Relaxed structures: YSb

In YSb, a fraction x of the Sb atoms was replaced by P. Every composition used one cell of 8 atoms with 4 of these sites, and the atoms and the lattice relaxed.

YSb (Fm-3m), relaxed in PBEsol (VASP):
{"group": "Fm-3m", "cell": {"a": 6.119}, "sites": [["Sb", "4a", 0, 0, 0], ["Y", "4b", 0, 0, 0.5]]}

Y2SbP (P4/mmm), relaxed in LDA (Quantum ESPRESSO):
{"group": "P4/mmm", "cell": {"a": 4.12, "c": 5.833}, "sites": [["P", "1a", 0, 0, 0], ["Sb", "1d", 0.5, 0.5, 0.5], ["Y", "1b", 0, 0, 0.5], ["Y", "1c", 0.5, 0.5, 0]]}
